Relaxed structures: Cu3Ge

Biaxial strain was applied to Cu3Ge in the (0001) plane. Positive strain is tensile. The atoms and the rest of the lattice relaxed, so that the only stress is the imposed one.

Cu3Ge (P-6m2), -1.5% biaxial strain in the (0001) plane, relaxed in PBEsol (GPAW):
{"group": "P-6m2", "cell": {"a": 2.65, "c": 8.296}, "sites": [["Cu", "1b", 0, 0, 0.5], ["Cu", "2i", "2/3", "1/3", 0.2584], ["Ge", "1a", 0, 0, 0]]}

Cu3Ge (P-6m2), -0.75% biaxial strain in the (0001) plane, relaxed in PBEsol (GPAW):
{"group": "P-6m2", "cell": {"a": 2.671, "c": 8.247}, "sites": [["Cu", "1b", 0, 0, 0.5], ["Cu", "2i", "2/3", "1/3", 0.258], ["Ge", "1a", 0, 0, 0]]}

Cu3Ge (P-6m2), +0.75% biaxial strain in the (0001) plane, relaxed in PBEsol (GPAW):
{"group": "P-6m2", "cell": {"a": 2.711, "c": 8.146}, "sites": [["Cu", "1b", 0, 0, 0.5], ["Cu", "2i", "2/3", "1/3", 0.2573], ["Ge", "1a", 0, 0, 0]]}

Cu3Ge (P-6m2), +1.5% biaxial strain in the (0001) plane, relaxed in PBEsol (GPAW):
{"group": "P-6m2", "cell": {"a": 2.731, "c": 8.093}, "sites": [["Cu", "1b", 0, 0, 0.5], ["Cu", "2i", "2/3", "1/3", 0.257], ["Ge", "1a", 0, 0, 0]]}

Cu3Ge (P-6m2), +1.5% biaxial strain in the (0001) plane, other dimensions held, relaxed in PBEsol (GPAW):
{"group": "P-6m2", "cell": {"a": 2.731, "c": 8.197}, "sites": [["Cu", "1b", 0, 0, 0.5], ["Cu", "2i", "2/3", "1/3", 0.2577], ["Ge", "1a", 0, 0, 0]]}
